Relaxed structures: Co3AlC

Shear strain was applied to Co3AlC between [110] and [001]. The strain is the decrease of the right angle between them, in hundredths of a radian. Indices refer to the conventional cell of the ordered crystal (Pm-3m). Only the atoms relaxed in the strained cells.

Co3AlC (Pm-3m), +1.5% shear strain between [110] and [001], relaxed in PBEsol (VASP):
{"group": "C2/m", "cell": {"a": 5.204, "b": 5.204, "c": 3.68, "beta": 90.86}, "sites": [["Al", "2a", 0, 0, 0], ["C", "2d", 0, 0.5, 0.5], ["Co", "2b", 0, 0.5, 0], ["Co", "4f", 0.25, 0.25, 0.5]]}

Co3AlC (Pm-3m), +3% shear strain between [110] and [001], relaxed in PBEsol (VASP):
{"group": "C2/m", "cell": {"a": 5.204, "b": 5.204, "c": 3.68, "beta": 91.72}, "sites": [["Al", "2a", 0, 0, 0], ["C", "2d", 0, 0.5, 0.5], ["Co", "2b", 0, 0.5, 0], ["Co", "4f", 0.25, 0.25, 0.5]]}

Co3AlC (Pm-3m), +4.5% shear strain between [110] and [001], relaxed in PBEsol (VASP):
{"group": "C2/m", "cell": {"a": 5.205, "b": 5.204, "c": 3.681, "beta": 92.58}, "sites": [["Al", "2a", 0, 0, 0], ["C", "2d", 0, 0.5, 0.5], ["Co", "2b", 0, 0.5, 0], ["Co", "4f", 0.25, 0.25, 0.5]]}
